Relaxed structures: CsI

The crystal structure of CsI was changed from CsCl type to rocksalt or wurtzite. The composition was held, and the atoms and the lattice relaxed within each structure's symmetry.

CsI (Pm-3m), relaxed in LDA (Quantum ESPRESSO):
{"group": "Pm-3m", "cell": {"a": 4.395}, "sites": [["Cs", "1a", 0, 0, 0], ["I", "1b", 0.5, 0.5, 0.5]]}

CsI (Pm-3m), relaxed in MS0 (VASP):
{"group": "Pm-3m", "cell": {"a": 4.649}, "sites": [["Cs", "1a", 0, 0, 0], ["I", "1b", 0.5, 0.5, 0.5]]}

CsI (Fm-3m), relaxed in r2SCAN (VASP):
{"group": "Fm-3m", "cell": {"a": 7.791}, "sites": [["Cs", "4a", 0, 0, 0], ["I", "4b", 0, 0, 0.5]]}

CsI (Fm-3m), relaxed in MS0 (VASP):
{"group": "Fm-3m", "cell": {"a": 7.823}, "sites": [["Cs", "4a", 0, 0, 0], ["I", "4b", 0, 0, 0.5]]}

CsI (P63/mmc), relaxed in r2SCAN (VASP):
{"group": "P6_3/mmc", "cell": {"a": 6.639, "c": 7.738}, "sites": [["Cs", "2d", "1/3", "2/3", 0.75], ["I", "2c", "1/3", "2/3", 0.25]]}

CsI (P63/mmc), relaxed in PBEsol (VASP):
{"group": "P6_3/mmc", "cell": {"a": 6.511, "c": 7.592}, "sites": [["Cs", "2d", "1/3", "2/3", 0.75], ["I", "2c", "1/3", "2/3", 0.25]]}

CsI (P63/mmc), relaxed in LDA (Quantum ESPRESSO):
{"group": "P6_3/mmc", "cell": {"a": 6.349, "c": 7.403}, "sites": [["Cs", "2d", "1/3", "2/3", 0.75], ["I", "2c", "1/3", "2/3", 0.25]]}

CsI (P63/mmc), relaxed in MS0 (VASP):
{"group": "P6_3/mmc", "cell": {"a": 6.648, "c": 7.763}, "sites": [["Cs", "2d", "1/3", "2/3", 0.75], ["I", "2c", "1/3", "2/3", 0.25]]}
